Relaxed structures: Ag5HgSbO6

Biaxial strain was applied to Ag5HgSbO6 in the (11-20) plane. Positive strain is tensile. Indices refer to the conventional cell of the ordered crystal (P-31c). The atoms and the rest of the lattice relaxed, so that the only stress is the imposed one.

Ag5HgSbO6 (P-31c), relaxed in PBE (VASP):
{"group": "P-31c", "cell": {"a": 6.022, "c": 12.475}, "sites": [["Ag", "4e", 0, 0, 0.1184], ["Ag", "6g", 0, 0.5, 0], ["Hg", "2c", "1/3", "2/3", 0.25], ["O", "12i", 0.0464, 0.3945, 0.8426], ["Sb", "2d", "1/3", "2/3", 0.75]]}

Ag5HgSbO6 (P-31c), -1.2% biaxial strain in the (11-20) plane, relaxed in PBE (VASP):
{"group": "C2/c", "cell": {"a": 6.118, "b": 10.306, "c": 12.325, "beta": 90.09}, "sites": [["Ag", "4b", 0, 0.5, 0], ["Ag", "4c", 0.25, 0.25, 0], ["Ag", "4d", 0.25, 0.25, 0.5], ["Ag", "8f", 0.0065, 0.0025, 0.6188], ["Hg", "4e", 0, 0.3314, 0.75], ["O", "8f", 0.1287, 0.4774, 0.3424], ["O", "8f", 0.148, 0.1946, 0.3429], ["O", "8f", 0.2222, 0.1735, 0.8416], ["Sb", "4e", 0, 0.3321, 0.25]]}

Ag5HgSbO6 (P-31c), -2.4% biaxial strain in the (11-20) plane, relaxed in PBE (VASP):
{"group": "C2/c", "cell": {"a": 6.221, "b": 10.181, "c": 12.176, "beta": 90.23}, "sites": [["Ag", "4b", 0, 0.5, 0], ["Ag", "4c", 0.25, 0.25, 0], ["Ag", "4d", 0.25, 0.25, 0.5], ["Ag", "8f", 0.0133, 0.0055, 0.6194], ["Hg", "4e", 0, 0.3296, 0.75], ["O", "8f", 0.1288, 0.4776, 0.3423], ["O", "8f", 0.145, 0.1914, 0.3433], ["O", "8f", 0.2242, 0.173, 0.8405], ["Sb", "4e", 0, 0.3304, 0.25]]}

Ag5HgSbO6 (P-31c), -3.6% biaxial strain in the (11-20) plane, relaxed in PBE (VASP):
{"group": "C2/c", "cell": {"a": 6.332, "b": 10.056, "c": 12.026, "beta": 90.35}, "sites": [["Ag", "4b", 0, 0.5, 0], ["Ag", "4c", 0.25, 0.25, 0], ["Ag", "4d", 0.25, 0.25, 0.5], ["Ag", "8f", 0.0203, 0.0092, 0.6199], ["Hg", "4e", 0, 0.3279, 0.75], ["O", "8f", 0.1288, 0.4778, 0.342], ["O", "8f", 0.1411, 0.1877, 0.344], ["O", "8f", 0.2262, 0.1727, 0.8393], ["Sb", "4e", 0, 0.3284, 0.25]]}

Ag5HgSbO6 (P-31c), -3.6% biaxial strain in the (11-20) plane, relaxed in r2SCAN (VASP):
{"group": "C2/c", "cell": {"a": 6.253, "b": 9.923, "c": 11.899, "beta": 90.49}, "sites": [["Ag", "4b", 0, 0.5, 0], ["Ag", "4c", 0.25, 0.25, 0], ["Ag", "4d", 0.25, 0.25, 0.5], ["Ag", "8f", 0.0207, 0.0097, 0.6203], ["Hg", "4e", 0, 0.3268, 0.75], ["O", "8f", 0.1284, 0.4775, 0.3417], ["O", "8f", 0.1418, 0.1882, 0.3431], ["O", "8f", 0.2289, 0.1717, 0.8392], ["Sb", "4e", 0, 0.3287, 0.25]]}

Ag5HgSbO6 (P-31c), -3.6% biaxial strain in the (11-20) plane, other dimensions held, relaxed in PBE (VASP):
{"group": "C2/c", "cell": {"a": 6.022, "b": 10.056, "c": 12.026, "beta": 90.0}, "sites": [["Ag", "4b", 0, 0.5, 0], ["Ag", "4c", 0.25, 0.25, 0], ["Ag", "4d", 0.25, 0.25, 0.5], ["Ag", "8f", 0.0097, 0.0019, 0.6163], ["Hg", "4e", 0, 0.328, 0.75], ["O", "8f", 0.1323, 0.4804, 0.3418], ["O", "8f", 0.1487, 0.1927, 0.3419], ["O", "8f", 0.221, 0.1696, 0.8419], ["Sb", "4e", 0, 0.3334, 0.25]]}
